Ca3LaAl8 (P3m1)

This crystal was modelled from Mg3LaAl8 (P3m1) by replacing Mg by Ca.

How was it computed?
We optimised the atoms and lattice with plane-wave r2SCAN in our DFT code, keeping the symmetry. For comparison we relaxed it with PBEsol (our DFT code).

Computing times, on virtual CPUs of a shared AMD EPYC server
Method | k-points | One run
r2SCAN (our DFT code) | 7×7×4 | 65 s on 1 CPU
PBEsol (our DFT code) | 7×7×4 | 38 s on 1 CPU
r2SCAN-L (VASP) | 7×7×4 | not given
r2SCAN+SOC (our DFT code) | 7×7×4 | 1.8 min on 1 CPU
HSE06 (our DFT code) | 7×7×4 | 69 s on 6 CPUs
HISS (our DFT code) | 7×7×4 | 83 s on 6 CPUs
One run is the wall time to compute the 12-atom cell from scratch, at fixed geometry with those k-points, plus any analysis of its bands, orbitals and charges, which differs between methods.

The resistivity is only the part that phonons cause in a perfect, ordered crystal, by the Boltzmann equation with harmonic phonons and no thermal expansion. In tests, half of 74 compounds measured 1.1 to 2 times r2SCAN's value, or 1.2 to 2.1 times PBEsol's, in part from their defects. A quarter measured more, carbides often several times as much, and a few about a third less than was computed. The mean over directions is the inverse of the mean conductivity, and is near a polycrystal's value.

Where are the atoms?
The crystal is trigonal (P3m1). Its primitive cell in fractional coordinates:
a, b, c = 5.709, 5.709, 9.162 Å; α, β, γ = 90°, 90°, 120°
Ca 0 0 0.3689
Ca 0.3333 0.6667 0.5018
Ca 0.3333 0.6667 0.867
Al 0.6667 0.3333 0.4408
Al 0.6667 0.3333 0.9358
Al 0.4962 0.5038 0.1867
Al 0.4962 0.9924 0.1867
Al 0.0076 0.5038 0.1867
Al 0.8372 0.1628 0.6845
Al 0.8372 0.6744 0.6845
Al 0.3256 0.1628 0.6845
La 0 0 0.0024

What does the calculation predict?
Method | Formation energy (eV/atom) | Volume per atom (Å³) | Resistivity from phonons at 300 K (mean over directions), in μΩ cm | Bulk modulus (GPa)
r2SCAN | −0.391 | 21.55 | 30.8 | n/a
PBEsol | −0.367 | 21.16 | 32.8 | 62

It has no band gap in r2SCAN. It has none in HSE06 or HISS either.

What is known of its stability?
At 0 K, r2SCAN finds no imaginary vibration in a supercell of 96 atoms.